Relaxed structures: LaPdGa2Ge

In LaPdGa2Ge, a fraction x of the Ga atoms was replaced by Al. Every composition used one cell of 10 atoms with 4 of these sites, and the atoms and the lattice relaxed.

LaPdGa2Ge (C2), relaxed in r2SCAN (VASP):
{"group": "C2", "cell": {"a": 6.034, "b": 10.741, "c": 4.228, "beta": 134.46}, "sites": [["Ga", "2a", 0, 0.2473, 0], ["Ga", "2b", 0, 0.6216, 0.5], ["Ge", "2b", 0, 0.3866, 0.5], ["La", "2b", 0, 0.0011, 0.5], ["Pd", "2a", 0, 0.7549, 0]]}

LaPdGa2Ge (started in C2), relaxed in PBEsol (GPAW) (doubtful: it relaxed to a cell whose proportions differ from the given one's by over 8%):
{"group": "Imm2", "cell": {"a": 4.182, "b": 4.261, "c": 10.746}, "sites": [["Ga", "2a", 0, 0, 0.6206], ["Ga", "2b", 0, 0.5, 0.7475], ["Ge", "2a", 0, 0, 0.3872], ["La", "2a", 0, 0, 0.0007], ["Pd", "2b", 0, 0.5, 0.2555]]}

La2Pd2AlGa3Ge2 (C2), relaxed in PBEsol (GPAW) (doubtful: it relaxed to a cell whose proportions differ from the given one's by over 8%):
{"group": "C2", "cell": {"a": 6.016, "b": 10.723, "c": 5.966, "beta": 91.79}, "sites": [["Al", "2a", 0, 0.6337, 0], ["Ga", "2b", 0, 0.1102, 0.5], ["Ga", "4c", 0.2277, 0.2471, 0.2488], ["Ge", "2a", 0, 0.3986, 0], ["Ge", "2b", 0, 0.8762, 0.5], ["La", "2a", 0, 0.9966, 0], ["La", "2b", 0, 0.5039, 0.5], ["Pd", "4c", 0.2341, 0.2549, 0.7514]]}

LaPdAlGaGe (C2), relaxed in r2SCAN (VASP):
{"group": "C2", "cell": {"a": 6.048, "b": 10.756, "c": 4.184, "beta": 133.75}, "sites": [["Al", "2a", 0, 0.6241, 0], ["Ga", "2b", 0, 0.2473, 0.5], ["Ge", "2a", 0, 0.3883, 0], ["La", "2a", 0, 0.9999, 0], ["Pd", "2b", 0, 0.752, 0.5]]}

LaPdAlGaGe (C2), relaxed in PBEsol (GPAW) (doubtful: it relaxed to a cell whose proportions differ from the given one's by over 8%):
{"group": "C2", "cell": {"a": 5.984, "b": 10.766, "c": 4.142, "beta": 133.79}, "sites": [["Al", "2a", 0, 0.6227, 0], ["Ga", "2b", 0, 0.2472, 0.5], ["Ge", "2a", 0, 0.3887, 0], ["La", "2a", 0, 0.9991, 0], ["Pd", "2b", 0, 0.7539, 0.5]]}

La2Pd2Al3GaGe2 (C2), relaxed in PBEsol (GPAW) (doubtful: it relaxed to a cell whose proportions differ from the given one's by over 8%):
{"group": "C2", "cell": {"a": 5.949, "b": 10.897, "c": 5.949, "beta": 92.62}, "sites": [["Al", "2a", 0, 0.5007, 0], ["Al", "4c", 0.25, 0.3711, 0.7502], ["Ga", "2b", 0, 0.9966, 0.5], ["Ge", "4c", 0.2498, 0.1395, 0.7493], ["La", "4c", 0.2494, 0.2489, 0.2508], ["Pd", "2a", 0, 0.0036, 0], ["Pd", "2b", 0, 0.5034, 0.5]]}

LaPdAl2Ge (C2), relaxed in r2SCAN (VASP):
{"group": "C2", "cell": {"a": 5.973, "b": 11.031, "c": 4.113, "beta": 133.51}, "sites": [["Al", "2a", 0, 0.2506, 0], ["Al", "2b", 0, 0.6206, 0.5], ["Ge", "2b", 0, 0.3897, 0.5], ["La", "2b", 0, 0.9993, 0.5], ["Pd", "2a", 0, 0.7513, 0]]}

LaPdAl2Ge (started in C2), relaxed in PBEsol (GPAW) (doubtful: it relaxed to a cell whose proportions differ from the given one's by over 8%):
{"group": "Imm2", "cell": {"a": 4.082, "b": 4.283, "c": 11.018}, "sites": [["Al", "2a", 0, 0, 0.6196], ["Al", "2b", 0, 0.5, 0.7501], ["Ge", "2a", 0, 0, 0.3902], ["La", "2a", 0, 0, 0.9986], ["Pd", "2b", 0, 0.5, 0.253]]}
